SrHfTa2O8 (Cm)

The starting structure is that of LaTaO4 (Cmc2_1), with La replaced by equal parts of Sr and Hf in one ordered arrangement.

Method
The geometry is from PBEsol (VASP, 520 eV cutoff) under symmetry constraints. Single-point runs followed with the hybrid HSE06@PBE (GPAW).

Computing times, on virtual CPUs of a shared server
Method | k-points | One run
PBEsol (VASP) | 7×7×5 | not given
HSE06@PBE (GPAW) | 4×4×3 | 11 min on 8 CPUs
One run is the wall time to compute the 12-atom cell from scratch, at fixed geometry with those k-points, plus any analysis of its bands, orbitals and charges, which differs between methods.

In PBEsol, the conduction edge lies off the points of symmetry and was only roughly located, which at times puts the electron mass 10% or more off.

Structure
The crystal is monoclinic (Cm). Its primitive cell in fractional coordinates:
a, b, c = 7.783, 7.783, 5.594 Å; α, β, γ = 83.57°, 83.57°, 28.76°
O 0.0942 0.0942 0.6918
O 0.8998 0.8998 0.3291
O 0.493 0.493 0.9494
O 0.5303 0.5303 0.395
O 0.3316 0.3316 0.5772
O 0.6865 0.6865 0.9071
O 0.3165 0.3165 0.0502
O 0.7044 0.7044 0.4492
Sr 0.1547 0.1547 0.1912
Hf 0.7948 0.7948 0.668
Ta 0.4087 0.4087 0.2399
Ta 0.5857 0.5857 0.6851

Hf has 5 O at 1.93 to 2.32 Å; Ta has 6 O at 1.84 to 2.12 Å.

Properties
Property | PBEsol | HSE06@PBE
Band gap (eV) | 3.18 | 5.07
Formation energy (eV/atom) | −3.113 | n/a
Volume per atom (Å³) | 13.49 | n/a
Harmonic-mean electron mass (m_e) | 1.024 | n/a
Harmonic-mean hole mass (m_e) | 2.44 | n/a

In PBEsol the gap is indirect; the valence edge is mainly O p; the conduction edge is mainly Ta d. The machine-learned potential SevenNet-0 has no result, as it relaxes the crystal to another structure.